Relaxed structures: Ba4N2BrI

In Ba4N2BrI, a fraction x of the Br atoms was replaced by Cl. Every composition used one cell of 16 atoms with 2 of these sites, and the atoms and the lattice relaxed.

Ba4N2BrI (C2/m), relaxed in HSE06 (VASP):
{"group": "C2/m", "cell": {"a": 7.21, "b": 4.163, "c": 16.395, "beta": 98.43}, "sites": [["Ba", "4i", 0.11, 0.5, 0.8314], ["Ba", "4i", 0.116, 0, 0.3467], ["Br", "2d", 0, 0.5, 0.5], ["I", "2a", 0, 0, 0], ["N", "4i", 0.2471, 0, 0.7422]]}

Ba4N2BrI (C2/m), relaxed in PBEsol (VASP) (doubtful: it relaxed to a cell whose proportions differ from the given one's by over 8%):
{"group": "C2/m", "cell": {"a": 7.112, "b": 4.106, "c": 16.236, "beta": 98.4}, "sites": [["Ba", "4i", 0.1106, 0.5, 0.8324], ["Ba", "4i", 0.1161, 0, 0.3477], ["Br", "2d", 0, 0.5, 0.5], ["I", "2a", 0, 0, 0], ["N", "4i", 0.2473, 0, 0.7422]]}

Ba4N2BrI (started in C2/m), relaxed in r2SCAN (VASP):
{"group": "R-3m", "cell": {"a": 4.173, "c": 48.694}, "sites": [["Ba", "6c", 0, 0, 0.1158], ["Ba", "6c", 0, 0, 0.3895], ["Br", "3b", 0, 0, 0.5], ["I", "3a", 0, 0, 0], ["N", "6c", 0, 0, 0.2473]]}

Ba8N4BrClI2 (P2/m), relaxed in PBEsol (VASP) (doubtful: it relaxed to a cell whose proportions differ from the given one's by over 8%):
{"group": "P2/m", "cell": {"a": 7.098, "b": 4.1, "c": 16.095, "beta": 98.4}, "sites": [["Ba", "2m", 0.1136, 0, 0.3523], ["Ba", "2m", 0.3886, 0, 0.1697], ["Ba", "2n", 0.1093, 0.5, 0.8312], ["Ba", "2n", 0.3807, 0.5, 0.6499], ["Br", "1g", 0.5, 0, 0.5], ["Cl", "1f", 0, 0.5, 0.5], ["I", "1a", 0, 0, 0], ["I", "1e", 0.5, 0.5, 0], ["N", "2m", 0.2463, 0, 0.7402], ["N", "2n", 0.2529, 0.5, 0.2611]]}

Ba8N4BrClI2 (P2/m), relaxed in r2SCAN (VASP):
{"group": "P2/m", "cell": {"a": 7.213, "b": 4.166, "c": 16.264, "beta": 98.46}, "sites": [["Ba", "2m", 0.1135, 0, 0.352], ["Ba", "2m", 0.3887, 0, 0.1705], ["Ba", "2n", 0.1091, 0.5, 0.8304], ["Ba", "2n", 0.3807, 0.5, 0.6502], ["Br", "1g", 0.5, 0, 0.5], ["Cl", "1f", 0, 0.5, 0.5], ["I", "1a", 0, 0, 0], ["I", "1e", 0.5, 0.5, 0], ["N", "2m", 0.246, 0, 0.7396], ["N", "2n", 0.2525, 0.5, 0.261]]}

Ba4N2ClI (C2/m), relaxed in HSE06 (VASP):
{"group": "C2/m", "cell": {"a": 7.179, "b": 4.146, "c": 16.102, "beta": 98.55}, "sites": [["Ba", "4i", 0.1089, 0.5, 0.8279], ["Ba", "4i", 0.1183, 0, 0.3539], ["Cl", "2d", 0, 0.5, 0.5], ["I", "2a", 0, 0, 0], ["N", "4i", 0.2454, 0, 0.7369]]}

Ba4N2ClI (C2/m), relaxed in PBEsol (VASP) (doubtful: it relaxed to a cell whose proportions differ from the given one's by over 8%):
{"group": "C2/m", "cell": {"a": 7.086, "b": 4.092, "c": 15.945, "beta": 98.51}, "sites": [["Ba", "4i", 0.1094, 0.5, 0.829], ["Ba", "4i", 0.1185, 0, 0.3551], ["Cl", "2d", 0, 0.5, 0.5], ["I", "2a", 0, 0, 0], ["N", "4i", 0.2455, 0, 0.7367]]}

Ba4N2ClI (started in C2/m), relaxed in r2SCAN (VASP):
{"group": "R-3m", "cell": {"a": 4.156, "c": 47.806}, "sites": [["Ba", "6c", 0, 0, 0.1183], ["Ba", "6c", 0, 0, 0.3906], ["Cl", "3b", 0, 0, 0.5], ["I", "3a", 0, 0, 0], ["N", "6c", 0, 0, 0.2455]]}
